Relaxed structures: ZrTaS2Te2

In ZrTaS2Te2, every Zr atom was replaced by Ti, Sn or Pt. Each began in the structure of ZrTaS2Te2, and the atoms and the lattice relaxed within its symmetry.

ZrTaS2Te2 (P3m1), relaxed in vdW-DF2 (VASP):
{"group": "P3m1", "cell": {"a": 3.83, "c": 13.299}, "sites": [["S", "1b", "1/3", "2/3", 0.3824], ["S", "1b", "1/3", "2/3", 0.8867], ["Ta", "1a", 0, 0, 0.9855], ["Te", "1c", "2/3", "1/3", 0.1271], ["Te", "1c", "2/3", "1/3", 0.6339], ["Zr", "1a", 0, 0, 0.4844]]}

TiTaS2Te2 (P3m1), relaxed in rev-vdW-DF2 (VASP):
{"group": "P3m1", "cell": {"a": 3.531, "c": 12.632}, "sites": [["S", "1b", "1/3", "2/3", 0.3807], ["S", "1b", "1/3", "2/3", 0.8762], ["Ta", "1a", 0, 0, 0.9881], ["Te", "1c", "2/3", "1/3", 0.141], ["Te", "1c", "2/3", "1/3", 0.6322], ["Ti", "1a", 0, 0, 0.4818]]}

TiTaS2Te2 (P3m1), relaxed in vdW-DF2 (VASP):
{"group": "P3m1", "cell": {"a": 3.709, "c": 13.261}, "sites": [["S", "1b", "1/3", "2/3", 0.3894], ["S", "1b", "1/3", "2/3", 0.8837], ["Ta", "1a", 0, 0, 0.9873], ["Te", "1c", "2/3", "1/3", 0.1331], ["Te", "1c", "2/3", "1/3", 0.6256], ["Ti", "1a", 0, 0, 0.4809]]}

SnTaS2Te2 (P3m1), relaxed in rev-vdW-DF2 (VASP):
{"group": "P3m1", "cell": {"a": 3.634, "c": 13.009}, "sites": [["S", "1b", "1/3", "2/3", 0.3613], ["S", "1b", "1/3", "2/3", 0.8852], ["Sn", "1a", 0, 0, 0.4793], ["Ta", "1a", 0, 0, 0.9899], ["Te", "1c", "2/3", "1/3", 0.1353], ["Te", "1c", "2/3", "1/3", 0.6489]]}

SnTaS2Te2 (P3m1), relaxed in vdW-DF2 (VASP) (doubtful: this method may have relaxed the cell to another structure than the given one):
{"group": "P3m1", "cell": {"a": 3.786, "c": 14.122}, "sites": [["S", "1b", "1/3", "2/3", 0.3584], ["S", "1b", "1/3", "2/3", 0.8982], ["Sn", "1a", 0, 0, 0.4666], ["Ta", "1a", 0, 0, 0.9927], ["Te", "1c", "2/3", "1/3", 0.1276], ["Te", "1c", "2/3", "1/3", 0.6564]]}

PtTaS2Te2 (P3m1), relaxed in rev-vdW-DF2 (VASP):
{"group": "P3m1", "cell": {"a": 3.661, "c": 11.8}, "sites": [["Pt", "1a", 0, 0, 0.4879], ["S", "1b", "1/3", "2/3", 0.3823], ["S", "1b", "1/3", "2/3", 0.8736], ["Ta", "1a", 0, 0, 0.9887], ["Te", "1c", "2/3", "1/3", 0.1478], ["Te", "1c", "2/3", "1/3", 0.6197]]}

PtTaS2Te2 (P3m1), relaxed in vdW-DF2 (VASP):
{"group": "P3m1", "cell": {"a": 3.819, "c": 12.567}, "sites": [["Pt", "1a", 0, 0, 0.4924], ["S", "1b", "1/3", "2/3", 0.3896], ["S", "1b", "1/3", "2/3", 0.8799], ["Ta", "1a", 0, 0, 0.9861], ["Te", "1c", "2/3", "1/3", 0.136], ["Te", "1c", "2/3", "1/3", 0.6161]]}

TiTaS2Te2 (P3m1), held on the lattice of ZrTaS2Te2, relaxed in r2SCAN+D3(BJ) (VASP):
{"group": "P3m1", "cell": {"a": 3.663, "c": 12.765}, "sites": [["S", "1b", "1/3", "2/3", 0.3881], ["S", "1b", "1/3", "2/3", 0.8834], ["Ta", "1a", 0, 0, 0.988], ["Te", "1c", "2/3", "1/3", 0.1334], ["Te", "1c", "2/3", "1/3", 0.6256], ["Ti", "1a", 0, 0, 0.4815]]}

TiTaS2Te2 (P3m1), held on the lattice of ZrTaS2Te2, relaxed in rev-vdW-DF2 (VASP):
{"group": "P3m1", "cell": {"a": 3.63, "c": 12.746}, "sites": [["S", "1b", "1/3", "2/3", 0.3856], ["S", "1b", "1/3", "2/3", 0.8808], ["Ta", "1a", 0, 0, 0.9879], ["Te", "1c", "2/3", "1/3", 0.1367], ["Te", "1c", "2/3", "1/3", 0.628], ["Ti", "1a", 0, 0, 0.481]]}

TiTaS2Te2 (P3m1), held on the lattice of ZrTaS2Te2, relaxed in vdW-DF2 (VASP):
{"group": "P3m1", "cell": {"a": 3.83, "c": 13.299}, "sites": [["S", "1b", "1/3", "2/3", 0.394], ["S", "1b", "1/3", "2/3", 0.8879], ["Ta", "1a", 0, 0, 0.9869], ["Te", "1c", "2/3", "1/3", 0.1288], ["Te", "1c", "2/3", "1/3", 0.6223], ["Ti", "1a", 0, 0, 0.4801]]}
